Relaxed structures: Na8InHg3Pb4

Biaxial strain was applied to Na8InHg3Pb4 in the (0001) plane. Positive strain is tensile. Indices refer to the conventional cell of the ordered crystal (P-6m2). The atoms and the rest of the lattice relaxed, so that the only stress is the imposed one.

Na8InHg3Pb4 (P-6m2), relaxed in PBE:
{"group": "P-6m2", "cell": {"a": 5.253, "c": 20.392}, "sites": [["Hg", "1b", 0, 0, 0.5], ["Hg", "2g", 0, 0, 0.2283], ["In", "1a", 0, 0, 0], ["Na", "2h", "1/3", "2/3", 0.0862], ["Na", "2h", "1/3", "2/3", 0.4171], ["Na", "2i", "2/3", "1/3", 0.1647], ["Na", "2i", "2/3", "1/3", 0.3316], ["Pb", "1e", "2/3", "1/3", 0], ["Pb", "1f", "2/3", "1/3", 0.5], ["Pb", "2h", "1/3", "2/3", 0.252]]}

Na8InHg3Pb4 (P-6m2), -1.5% biaxial strain in the (0001) plane, relaxed in PBE:
{"group": "P-6m2", "cell": {"a": 5.175, "c": 20.504}, "sites": [["Hg", "1b", 0, 0, 0.5], ["Hg", "2g", 0, 0, 0.2277], ["In", "1a", 0, 0, 0], ["Na", "2h", "1/3", "2/3", 0.0864], ["Na", "2h", "1/3", "2/3", 0.4171], ["Na", "2i", "2/3", "1/3", 0.1643], ["Na", "2i", "2/3", "1/3", 0.331], ["Pb", "1e", "2/3", "1/3", 0], ["Pb", "1f", "2/3", "1/3", 0.5], ["Pb", "2h", "1/3", "2/3", 0.2522]]}

Na8InHg3Pb4 (P-6m2), +1.5% biaxial strain in the (0001) plane, relaxed in PBE:
{"group": "P-6m2", "cell": {"a": 5.333, "c": 20.296}, "sites": [["Hg", "1b", 0, 0, 0.5], ["Hg", "2g", 0, 0, 0.229], ["In", "1a", 0, 0, 0], ["Na", "2h", "1/3", "2/3", 0.0863], ["Na", "2h", "1/3", "2/3", 0.4171], ["Na", "2i", "2/3", "1/3", 0.1652], ["Na", "2i", "2/3", "1/3", 0.3321], ["Pb", "1e", "2/3", "1/3", 0], ["Pb", "1f", "2/3", "1/3", 0.5], ["Pb", "2h", "1/3", "2/3", 0.2519]]}

Na8InHg3Pb4 (P-6m2), +3% biaxial strain in the (0001) plane, relaxed in PBE:
{"group": "P-6m2", "cell": {"a": 5.412, "c": 20.213}, "sites": [["Hg", "1b", 0, 0, 0.5], ["Hg", "2g", 0, 0, 0.2294], ["In", "1a", 0, 0, 0], ["Na", "2h", "1/3", "2/3", 0.0865], ["Na", "2h", "1/3", "2/3", 0.4171], ["Na", "2i", "2/3", "1/3", 0.1658], ["Na", "2i", "2/3", "1/3", 0.3327], ["Pb", "1e", "2/3", "1/3", 0], ["Pb", "1f", "2/3", "1/3", 0.5], ["Pb", "2h", "1/3", "2/3", 0.2519]]}

Na8InHg3Pb4 (P-6m2), +3% biaxial strain in the (0001) plane, other dimensions held, relaxed in PBE:
{"group": "P-6m2", "cell": {"a": 5.412, "c": 20.39}, "sites": [["Hg", "1b", 0, 0, 0.5], ["Hg", "2g", 0, 0, 0.2298], ["In", "1a", 0, 0, 0], ["Na", "2h", "1/3", "2/3", 0.0864], ["Na", "2h", "1/3", "2/3", 0.4172], ["Na", "2i", "2/3", "1/3", 0.166], ["Na", "2i", "2/3", "1/3", 0.3327], ["Pb", "1e", "2/3", "1/3", 0], ["Pb", "1f", "2/3", "1/3", 0.5], ["Pb", "2h", "1/3", "2/3", 0.2517]]}
